Relaxed structures: CrSi2

Films of CrSi2 with (110) faces were cut to different thicknesses. Each has the bulk's composition, and bare surfaces. The in-plane lattice was held at the bulk's, and all atoms relaxed.

The (110) surface of CrSi2 (I4/mmm), 6.5 Å film, relaxed in PBE (GPAW) (doubtful):
9
Lattice="4.3563 0.0009 0 -2.1699 3.7774 0 0 0 17.3562" pbc="T T F"
Si 3.3 0.612 6.472
Si -1.114 3.166 6.472
Cr 1.093 1.889 6.612
Cr 0 0 8.678
Si 2.164 1.27 8.678
Si 0.023 2.509 8.678
Cr 1.093 1.889 10.744
Si 3.3 0.612 10.885
Si -1.114 3.166 10.885

The (110) surface of CrSi2 (I4/mmm), 8.7 Å film, relaxed in PBE (GPAW) (doubtful):
12
Lattice="4.3563 0.0009 0 -2.1699 3.7774 0 0 0 19.5343" pbc="T T F"
Si 3.303 0.61 6.46
Si -1.117 3.168 6.46
Cr 1.093 1.889 6.608
Cr 0 0 8.683
Si 2.166 1.268 8.666
Si 0.02 2.51 8.666
Si 3.283 0.622 10.868
Cr 1.093 1.889 10.851
Si -1.097 3.156 10.868
Cr 0 0 12.927
Si 2.146 1.28 13.074
Si 0.04 2.499 13.074

The (110) surface of CrSi2 (I4/mmm), 8.7 Å film, relaxed in PBEsol (VASP) (doubtful):
12
Lattice="4.3197 -0.0048 0 -2.1566 3.7429 0 0 0 19.5343" pbc="T T F"
Si 3.272 0.601 6.498
Si -1.109 3.137 6.498
Cr 1.082 1.869 6.635
Cr 0 0 8.694
Si 2.145 1.254 8.679
Si 0.018 2.484 8.679
Cr 1.082 1.869 10.84
Si 3.257 0.61 10.855
Si -1.094 3.128 10.855
Cr 0 0 12.899
Si 2.129 1.263 13.036
Si 0.034 2.475 13.036

The (110) surface of CrSi2 (I4/mmm), 10.9 Å film, relaxed in PBE (GPAW) (doubtful):
15
Lattice="4.3563 0.0009 0 -2.1699 3.7774 0 0 0 21.7124" pbc="T T F"
Si 3.302 0.611 6.466
Si -1.116 3.167 6.466
Cr 1.093 1.889 6.601
Cr 0 0 8.691
Si 2.164 1.27 8.66
Si 0.023 2.509 8.66
Si 3.283 0.622 10.856
Cr 1.093 1.889 10.856
Si -1.097 3.157 10.856
Cr 0 0 13.022
Si 2.164 1.27 13.052
Si 0.023 2.509 13.052
Cr 1.093 1.889 15.112
Si 3.302 0.611 15.247
Si -1.116 3.167 15.247

The (110) surface of CrSi2 (I4/mmm), 10.9 Å film, relaxed in PBEsol (VASP) (doubtful):
15
Lattice="4.3197 -0.0048 0 -2.1566 3.7429 0 0 0 21.7124" pbc="T T F"
Si 3.271 0.602 6.516
Si -1.108 3.136 6.516
Cr 1.082 1.869 6.639
Cr 0 0 8.714
Si 2.142 1.255 8.685
Si 0.021 2.483 8.685
Si 3.257 0.61 10.856
Cr 1.082 1.869 10.856
Si -1.093 3.128 10.856
Cr 0 0 12.999
Si 2.142 1.255 13.028
Si 0.021 2.483 13.028
Cr 1.082 1.869 15.074
Si 3.271 0.602 15.196
Si -1.108 3.136 15.196

The (110) surface of CrSi2 (I4/mmm), 13.1 Å film, relaxed in PBE (GPAW) (doubtful):
18
Lattice="4.3563 0.0009 0 -2.1699 3.7774 0 0 0 23.8905" pbc="T T F"
Si 3.303 0.611 6.464
Si -1.116 3.168 6.464
Cr 1.093 1.889 6.599
Cr 0 0 8.69
Si 2.163 1.27 8.656
Si 0.023 2.508 8.656
Si 3.286 0.62 10.849
Si -1.1 3.158 10.849
Cr 1.093 1.889 10.862
Cr 0 0 13.029
Si 2.164 1.27 13.041
Si 0.023 2.509 13.041
Si 3.286 0.62 15.234
Cr 1.093 1.889 15.2
Si -1.1 3.158 15.234
Cr 0 0 17.292
Si 2.147 1.279 17.427
Si 0.039 2.499 17.427

The (110) surface of CrSi2 (I4/mmm), 13.1 Å film, relaxed in PBEsol (VASP) (doubtful):
18
Lattice="4.3197 -0.0048 0 -2.1566 3.7429 0 0 0 23.8905" pbc="T T F"
Si 3.272 0.602 6.526
Si -1.109 3.136 6.526
Cr 1.082 1.869 6.649
Cr 0 0 8.725
Si 2.142 1.256 8.693
Si 0.022 2.482 8.693
Si 3.259 0.609 10.862
Cr 1.082 1.869 10.873
Si -1.096 3.129 10.862
Cr 0 0 13.017
Si 2.142 1.255 13.029
Si 0.021 2.483 13.029
Si 3.26 0.609 15.197
Cr 1.082 1.869 15.166
Si -1.097 3.129 15.197
Cr 0 0 17.242
Si 2.13 1.263 17.364
Si 0.034 2.475 17.364
